Relaxed structures: AuIn2SnBi

In AuIn2SnBi, every Au atom was replaced by Cu or Ag. Each began in the structure of AuIn2SnBi, and the atoms and the lattice relaxed within its symmetry.

AuIn2SnBi (P3m1), relaxed in rVV10 (VASP):
{"group": "P3m1", "cell": {"a": 4.639, "c": 7.859}, "sites": [["Au", "1b", "1/3", "2/3", 0.7732], ["Bi", "1c", "2/3", "1/3", 0.9703], ["In", "1a", 0, 0, 0.6448], ["In", "1b", "1/3", "2/3", 0.4004], ["Sn", "1a", 0, 0, 0.2113]]}

AuIn2SnBi (P3m1), relaxed in OFR2 (VASP):
{"group": "P3m1", "cell": {"a": 4.496, "c": 7.613}, "sites": [["Au", "1b", "1/3", "2/3", 0.7711], ["Bi", "1c", "2/3", "1/3", 0.9641], ["In", "1a", 0, 0, 0.6441], ["In", "1b", "1/3", "2/3", 0.4013], ["Sn", "1a", 0, 0, 0.2195]]}

AuIn2SnBi (P3m1), relaxed in HSE06 (our DFT code):
{"group": "P3m1", "cell": {"a": 4.558, "c": 7.6}, "sites": [["Au", "1b", "1/3", "2/3", 0.7706], ["Bi", "1c", "2/3", "1/3", 0.9588], ["In", "1a", 0, 0, 0.649], ["In", "1b", "1/3", "2/3", 0.3981], ["Sn", "1a", 0, 0, 0.2234]]}

AuIn2SnBi (P3m1), relaxed in HISS (our DFT code):
{"group": "P3m1", "cell": {"a": 4.526, "c": 7.629}, "sites": [["Au", "1b", "1/3", "2/3", 0.7703], ["Bi", "1c", "2/3", "1/3", 0.9529], ["In", "1a", 0, 0, 0.6472], ["In", "1b", "1/3", "2/3", 0.3991], ["Sn", "1a", 0, 0, 0.2306]]}

AuIn2SnBi (P3m1), relaxed in LDA (SIESTA):
{"group": "P3m1", "cell": {"a": 4.481, "c": 7.547}, "sites": [["Au", "1b", "1/3", "2/3", 0.7751], ["Bi", "1c", "2/3", "1/3", 0.9652], ["In", "1a", 0, 0, 0.6406], ["In", "1b", "1/3", "2/3", 0.4015], ["Sn", "1a", 0, 0, 0.2176]]}

CuIn2SnBi (P3m1), relaxed in PBEsol (our DFT code):
{"group": "P3m1", "cell": {"a": 4.29, "c": 7.851}, "sites": [["Bi", "1c", "2/3", "1/3", 0.9412], ["Cu", "1b", "1/3", "2/3", 0.77], ["In", "1a", 0, 0, 0.6527], ["In", "1b", "1/3", "2/3", 0.423], ["Sn", "1a", 0, 0, 0.2131]]}

CuIn2SnBi (P3m1), relaxed in rVV10 (VASP):
{"group": "P3m1", "cell": {"a": 4.45, "c": 7.974}, "sites": [["Bi", "1c", "2/3", "1/3", 0.9449], ["Cu", "1b", "1/3", "2/3", 0.7708], ["In", "1a", 0, 0, 0.6544], ["In", "1b", "1/3", "2/3", 0.42], ["Sn", "1a", 0, 0, 0.21]]}

CuIn2SnBi (P3m1), relaxed in OFR2 (VASP):
{"group": "P3m1", "cell": {"a": 4.315, "c": 7.749}, "sites": [["Bi", "1c", "2/3", "1/3", 0.9424], ["Cu", "1b", "1/3", "2/3", 0.7694], ["In", "1a", 0, 0, 0.6531], ["In", "1b", "1/3", "2/3", 0.4203], ["Sn", "1a", 0, 0, 0.2147]]}

CuIn2SnBi (P3m1), relaxed in HSE06 (our DFT code):
{"group": "P3m1", "cell": {"a": 4.389, "c": 7.745}, "sites": [["Bi", "1c", "2/3", "1/3", 0.9423], ["Cu", "1b", "1/3", "2/3", 0.7733], ["In", "1a", 0, 0, 0.6542], ["In", "1b", "1/3", "2/3", 0.4183], ["Sn", "1a", 0, 0, 0.2119]]}

CuIn2SnBi (P3m1), relaxed in HISS (our DFT code):
{"group": "P3m1", "cell": {"a": 4.424, "c": 7.556}, "sites": [["Bi", "1c", "2/3", "1/3", 0.9377], ["Cu", "1b", "1/3", "2/3", 0.7734], ["In", "1a", 0, 0, 0.6543], ["In", "1b", "1/3", "2/3", 0.4144], ["Sn", "1a", 0, 0, 0.2201]]}

AgIn2SnBi (P3m1), relaxed in PBEsol (our DFT code):
{"group": "P3m1", "cell": {"a": 4.533, "c": 7.537}, "sites": [["Ag", "1b", "1/3", "2/3", 0.7792], ["Bi", "1c", "2/3", "1/3", 0.9633], ["In", "1a", 0, 0, 0.6431], ["In", "1b", "1/3", "2/3", 0.4033], ["Sn", "1a", 0, 0, 0.2112]]}

AgIn2SnBi (P3m1), relaxed in rVV10 (VASP):
{"group": "P3m1", "cell": {"a": 4.667, "c": 7.804}, "sites": [["Ag", "1b", "1/3", "2/3", 0.78], ["Bi", "1c", "2/3", "1/3", 0.9692], ["In", "1a", 0, 0, 0.6429], ["In", "1b", "1/3", "2/3", 0.4019], ["Sn", "1a", 0, 0, 0.206]]}

AgIn2SnBi (P3m1), relaxed in OFR2 (VASP):
{"group": "P3m1", "cell": {"a": 4.517, "c": 7.582}, "sites": [["Ag", "1b", "1/3", "2/3", 0.7776], ["Bi", "1c", "2/3", "1/3", 0.9651], ["In", "1a", 0, 0, 0.6412], ["In", "1b", "1/3", "2/3", 0.4034], ["Sn", "1a", 0, 0, 0.2128]]}

AgIn2SnBi (P3m1), relaxed in HSE06 (our DFT code):
{"group": "P3m1", "cell": {"a": 4.61, "c": 7.533}, "sites": [["Ag", "1b", "1/3", "2/3", 0.7802], ["Bi", "1c", "2/3", "1/3", 0.9642], ["In", "1a", 0, 0, 0.6447], ["In", "1b", "1/3", "2/3", 0.3995], ["Sn", "1a", 0, 0, 0.2115]]}

AgIn2SnBi (P3m1), relaxed in HISS (our DFT code):
{"group": "P3m1", "cell": {"a": 4.584, "c": 7.53}, "sites": [["Ag", "1b", "1/3", "2/3", 0.7794], ["Bi", "1c", "2/3", "1/3", 0.9636], ["In", "1a", 0, 0, 0.6428], ["In", "1b", "1/3", "2/3", 0.4001], ["Sn", "1a", 0, 0, 0.2141]]}

AgIn2SnBi (P3m1), relaxed in LDA (SIESTA):
{"group": "P3m1", "cell": {"a": 4.492, "c": 7.531}, "sites": [["Ag", "1b", "1/3", "2/3", 0.7795], ["Bi", "1c", "2/3", "1/3", 0.9651], ["In", "1a", 0, 0, 0.6389], ["In", "1b", "1/3", "2/3", 0.4045], ["Sn", "1a", 0, 0, 0.2119]]}

CuIn2SnBi (P3m1), held on the lattice of AuIn2SnBi, relaxed in r2SCAN (our DFT code):
{"group": "P3m1", "cell": {"a": 4.54, "c": 7.666}, "sites": [["Bi", "1c", "2/3", "1/3", 0.9307], ["Cu", "1b", "1/3", "2/3", 0.7664], ["In", "1a", 0, 0, 0.6594], ["In", "1b", "1/3", "2/3", 0.4141], ["Sn", "1a", 0, 0, 0.2294]]}

CuIn2SnBi (P3m1), held on the lattice of AuIn2SnBi, relaxed in PBEsol (our DFT code):
{"group": "P3m1", "cell": {"a": 4.508, "c": 7.583}, "sites": [["Bi", "1c", "2/3", "1/3", 0.9402], ["Cu", "1b", "1/3", "2/3", 0.7702], ["In", "1a", 0, 0, 0.6592], ["In", "1b", "1/3", "2/3", 0.4162], ["Sn", "1a", 0, 0, 0.2143]]}

CuIn2SnBi (P3m1), held on the lattice of AuIn2SnBi, relaxed in rVV10 (VASP):
{"group": "P3m1", "cell": {"a": 4.638, "c": 7.863}, "sites": [["Bi", "1c", "2/3", "1/3", 0.9467], ["Cu", "1b", "1/3", "2/3", 0.7688], ["In", "1a", 0, 0, 0.6623], ["In", "1b", "1/3", "2/3", 0.4151], ["Sn", "1a", 0, 0, 0.2071]]}

CuIn2SnBi (P3m1), held on the lattice of AuIn2SnBi, relaxed in OFR2 (VASP):
{"group": "P3m1", "cell": {"a": 4.496, "c": 7.611}, "sites": [["Bi", "1c", "2/3", "1/3", 0.9398], ["Cu", "1b", "1/3", "2/3", 0.7677], ["In", "1a", 0, 0, 0.6591], ["In", "1b", "1/3", "2/3", 0.4151], ["Sn", "1a", 0, 0, 0.2182]]}

CuIn2SnBi (P3m1), held on the lattice of AuIn2SnBi, relaxed in HSE06 (our DFT code):
{"group": "P3m1", "cell": {"a": 4.557, "c": 7.603}, "sites": [["Bi", "1c", "2/3", "1/3", 0.937], ["Cu", "1b", "1/3", "2/3", 0.7722], ["In", "1a", 0, 0, 0.6596], ["In", "1b", "1/3", "2/3", 0.4117], ["Sn", "1a", 0, 0, 0.2196]]}

CuIn2SnBi (P3m1), held on the lattice of AuIn2SnBi, relaxed in HISS (our DFT code):
{"group": "P3m1", "cell": {"a": 4.526, "c": 7.63}, "sites": [["Bi", "1c", "2/3", "1/3", 0.9304], ["Cu", "1b", "1/3", "2/3", 0.7714], ["In", "1a", 0, 0, 0.6589], ["In", "1b", "1/3", "2/3", 0.4117], ["Sn", "1a", 0, 0, 0.2276]]}
